BaVS2H (P4/mmm)

BaVS2H was modelled from SrVO2H (P4/mmm) by replacing Sr by Ba, then replacing O by S.

Method
The geometry is from r2SCAN (VASP, 520 eV cutoff) under symmetry constraints. Single-point runs followed with N12 (VASP). Values from PBEsol (GPAW) follow a separate relaxation.

Computing times, on virtual CPUs of a shared Intel Xeon server
Method | k-points | One run
r2SCAN (VASP) | 8×8×8 | not given
PBEsol (GPAW) | 8×8×8 | 4.6 min on 8 CPUs
N12 (VASP) | 8×8×8 | not given
HSE06 (VASP) | 5×5×5 | not given
PBEsol+DMFT (w2dynamics) | 10×8×8 | not given
One run is the wall time to compute the 10-atom cell from scratch, at fixed geometry with those k-points, plus any analysis of its bands, orbitals and charges, which differs between methods. DMFT's k-points and times are for primitive cells, which can have fewer atoms, and one run covers its bands and all the iterations of its loop.

A machine-learned potential finds that this structure, once disturbed, distorts and gains at least 9 meV per atom. r2SCAN tends to overstate a metal's moments. The formation energy's elemental references include the S8 molecule. N12 is a nonseparable gradient functional of the Minnesota family, fitted to molecules and solids. The density of states is a broadened average over interpolated bands, and can be 20% or more from the value at the Fermi level itself. Bulk BaVS2H was computed with one antiparallel order, which can lower its symmetry. At its relaxed geometry under PBEsol, the parallel order ends within 15 meV per magnetic atom, so the true order is left open. That test may not hold for r2SCAN, which finds much larger moments.

Structure
The crystal is tetragonal (P4/mmm). Its 10-atom cell in extended XYZ format, in Å:
10
Lattice="-4.8419 0 -4.0695 0 -4.8419 4.0695 -4.8419 0 4.0695" pbc="T T T"
H -7.263 -2.421 4.069
H -7.263 -2.421 0
S -4.842 -2.421 2.035
S -7.263 0 2.035
S -9.684 -2.421 2.035
S -7.263 -4.842 2.035
V -2.421 -2.421 2.035
V -7.263 -2.421 2.035
Ba 0 0 0
Ba -4.842 0 0

Properties
Property | r2SCAN | PBEsol | N12
Formation energy (eV/atom) | −1.337 | −1.111 | n/a
Volume per atom (Å³) | 19.08 | 18.03 | n/a
Density of states within 0.4 eV of E_F (states/eV per atom) | 0.43 | 0.61 | 0.65

It has no band gap in r2SCAN, and the states at the Fermi level are mainly V d. Dynamical mean-field theory (PBEsol+DMFT in w2dynamics; U = 5.8 eV and J = 0.64 eV on V d; a static U of 3 eV on S p) describes the paramagnet at 600 K. Such results depend on U and J, and some true Mott insulators stay metals. The paramagnet is a metal whose quasiparticles are damped, so its mass enhancement is rough. It has a mass enhancement of 3.7 and unscreened d moments of up to 1.9 μB.